Relaxed structures: Ni2SeS

In Ni2SeS, one S atom in 9 was replaced by B, P or Te. All runs used one cell of 36 atoms, in which the atoms and the lattice relaxed.

Ni2SeS (P3m1), relaxed in PBEsol:
{"group": "P3m1", "cell": {"a": 3.522, "c": 5.122}, "sites": [["Ni", "1a", 0, 0, 0.2598], ["Ni", "1a", 0, 0, 0.7403], ["S", "1c", "2/3", "1/3", 0.4997], ["Se", "1b", "1/3", "2/3", 0.0002]]}

B substituting for S in Ni2SeS (P3m1), 1 in 9, relaxed in PBEsol:
{"group": "R3m", "cell": {"a": 10.451, "c": 15.5}, "sites": [["B", "3a", 0, 0, 0.7235], ["Ni", "9b", 0.088, 0.176, 0.8011], ["Ni", "9b", 0.0886, 0.1772, 0.6458], ["Ni", "9b", 0.1038, 0.5519, 0.6408], ["Ni", "9b", 0.1038, 0.5519, 0.1368], ["Ni", "9b", 0.1085, 0.217, 0.1328], ["Ni", "9b", 0.11, 0.555, 0.975], ["S", "3a", 0, 0, 0.0537], ["S", "3a", 0, 0, 0.3908], ["S", "18c", 0.0102, 0.342, 0.3889], ["Se", "9b", 0.22, 0.11, 0.2223], ["Se", "9b", 0.221, 0.4419, 0.5629], ["Se", "9b", 0.2217, 0.4435, 0.2154]]}

P substituting for S in Ni2SeS (P3m1), 1 in 9, relaxed in PBEsol:
{"group": "R3m", "cell": {"a": 10.567, "c": 15.342}, "sites": [["Ni", "9b", 0.107, 0.214, 0.6435], ["Ni", "9b", 0.1084, 0.2168, 0.8012], ["Ni", "9b", 0.1105, 0.2209, 0.135], ["Ni", "9b", 0.1105, 0.5552, 0.9757], ["Ni", "9b", 0.111, 0.5555, 0.6415], ["Ni", "9b", 0.1111, 0.2221, 0.4696], ["P", "3a", 0, 0, 0.7234], ["S", "3a", 0, 0, 0.0537], ["S", "3a", 0, 0, 0.3912], ["S", "18c", 0.0001, 0.3338, 0.0555], ["Se", "9b", 0.2209, 0.1105, 0.2224], ["Se", "9b", 0.2217, 0.1109, 0.8881], ["Se", "9b", 0.222, 0.111, 0.5558]]}

Te substituting for S in Ni2SeS (P3m1), 1 in 9, relaxed in PBEsol:
{"group": "R3m", "cell": {"a": 10.671, "c": 15.364}, "sites": [["Ni", "9b", 0.0914, 0.5457, 0.4689], ["Ni", "9b", 0.0924, 0.5462, 0.3061], ["Ni", "9b", 0.1086, 0.5543, 0.978], ["Ni", "9b", 0.1094, 0.2188, 0.4702], ["Ni", "9b", 0.1097, 0.2194, 0.1363], ["Ni", "9b", 0.1098, 0.2196, 0.9746], ["S", "3a", 0, 0, 0.0546], ["S", "3a", 0, 0, 0.3953], ["S", "18c", 0.0023, 0.3301, 0.0551], ["Se", "9b", 0.2174, 0.1087, 0.2269], ["Se", "9b", 0.2188, 0.1094, 0.8833], ["Se", "9b", 0.2205, 0.441, 0.2225], ["Te", "3a", 0, 0, 0.7187]]}
